Relaxed structures: MgAg

In MgAg, every Mg atom was replaced by Sc, Zn or Cd. Each began in the structure of MgAg, and the atoms and the lattice relaxed within its symmetry.

ScAg (Pm-3m), relaxed in vdW-DF-C09 (SIESTA):
{"group": "Pm-3m", "cell": {"a": 3.374}, "sites": [["Ag", "1a", 0, 0, 0], ["Sc", "1b", 0.5, 0.5, 0.5]]}

ZnAg (Pm-3m), unstable to distortion according to a learned potential, relaxed in vdW-DF-C09 (SIESTA):
{"group": "Pm-3m", "cell": {"a": 3.117}, "sites": [["Ag", "1a", 0, 0, 0], ["Zn", "1b", 0.5, 0.5, 0.5]]}

CdAg (Pm-3m), unstable to distortion according to a learned potential, relaxed in PBEsol (GPAW):
{"group": "Pm-3m", "cell": {"a": 3.302}, "sites": [["Ag", "1a", 0, 0, 0], ["Cd", "1b", 0.5, 0.5, 0.5]]}

CdAg (Pm-3m), unstable to distortion according to a learned potential, relaxed in vdW-DF-C09 (SIESTA):
{"group": "Pm-3m", "cell": {"a": 3.308}, "sites": [["Ag", "1a", 0, 0, 0], ["Cd", "1b", 0.5, 0.5, 0.5]]}

CdAg (Pm-3m), held on the lattice of MgAg, relaxed in PBE (VASP):
{"group": "Pm-3m", "cell": {"a": 3.334}, "sites": [["Ag", "1a", 0, 0, 0], ["Cd", "1b", 0.5, 0.5, 0.5]]}

CdAg (Pm-3m), held on the lattice of MgAg, relaxed in vdW-DF-C09 (SIESTA):
{"group": "Pm-3m", "cell": {"a": 3.288}, "sites": [["Ag", "1a", 0, 0, 0], ["Cd", "1b", 0.5, 0.5, 0.5]]}
